Relaxed structures: MgHfRh4Zn2

One point defect at a time was put into MgHfRh4Zn2: Rh-on-Mg antisite; Zn vacancy (site 2 of 2). The perfect cell has 32 atoms. Its lattice was held, and the atoms relaxed.

MgHfRh4Zn2 (P4/mmm), relaxed in r2SCAN (VASP):
{"group": "P4/mmm", "cell": {"a": 4.341, "c": 6.155}, "sites": [["Hf", "1d", 0.5, 0.5, 0.5], ["Mg", "1a", 0, 0, 0], ["Rh", "4i", 0, 0.5, 0.2464], ["Zn", "1b", 0, 0, 0.5], ["Zn", "1c", 0.5, 0.5, 0]]}

A neutral Rh-on-Mg antisite in MgHfRh4Zn2 (P4/mmm), 32-atom cell, relaxed in r2SCAN (VASP):
{"group": "I4/mmm", "cell": {"a": 8.681, "c": 12.309}, "sites": [["Hf", "8f", 0.25, 0.25, 0.25], ["Mg", "2b", 0, 0, 0.5], ["Mg", "4c", 0, 0.5, 0], ["Rh", "2a", 0, 0, 0], ["Rh", "16n", 0, 0.2487, 0.1219], ["Rh", "16n", 0, 0.2511, 0.3763], ["Zn", "4d", 0, 0.5, 0.25], ["Zn", "4e", 0, 0, 0.2494], ["Zn", "8h", 0.2498, 0.2498, 0.5]]}

A neutral Rh-on-Mg antisite in MgHfRh4Zn2 (P4/mmm), 32-atom cell, relaxed in PBEsol (VASP):
{"group": "I4/mmm", "cell": {"a": 8.64, "c": 12.259}, "sites": [["Hf", "8f", 0.25, 0.25, 0.25], ["Mg", "2b", 0, 0, 0.5], ["Mg", "4c", 0, 0.5, 0], ["Rh", "2a", 0, 0, 0], ["Rh", "16n", 0, 0.2482, 0.1219], ["Rh", "16n", 0, 0.2511, 0.3761], ["Zn", "4d", 0, 0.5, 0.25], ["Zn", "4e", 0, 0, 0.2494], ["Zn", "8h", 0.2497, 0.2497, 0.5]]}

A neutral Zn vacancy (site 2 of 2) in MgHfRh4Zn2 (P4/mmm), 32-atom cell, relaxed in r2SCAN (VASP):
{"group": "I4/mmm", "cell": {"a": 8.681, "c": 12.309}, "sites": [["Hf", "4d", 0, 0.5, 0.25], ["Hf", "4e", 0, 0, 0.2472], ["Mg", "8h", 0.2486, 0.2486, 0], ["Rh", "16n", 0, 0.2484, 0.3768], ["Rh", "16n", 0, 0.2506, 0.1237], ["Zn", "2b", 0, 0, 0.5], ["Zn", "4c", 0, 0.5, 0], ["Zn", "8f", 0.25, 0.25, 0.25]]}

A neutral Zn vacancy (site 2 of 2) in MgHfRh4Zn2 (P4/mmm), 32-atom cell, relaxed in PBEsol (VASP):
{"group": "I4/mmm", "cell": {"a": 8.64, "c": 12.259}, "sites": [["Hf", "4d", 0, 0.5, 0.25], ["Hf", "4e", 0, 0, 0.2526], ["Mg", "8h", 0.2484, 0.2484, 0.5], ["Rh", "16n", 0, 0.2486, 0.1234], ["Rh", "16n", 0, 0.2503, 0.3761], ["Zn", "2a", 0, 0, 0], ["Zn", "4c", 0, 0.5, 0], ["Zn", "8f", 0.25, 0.25, 0.25]]}
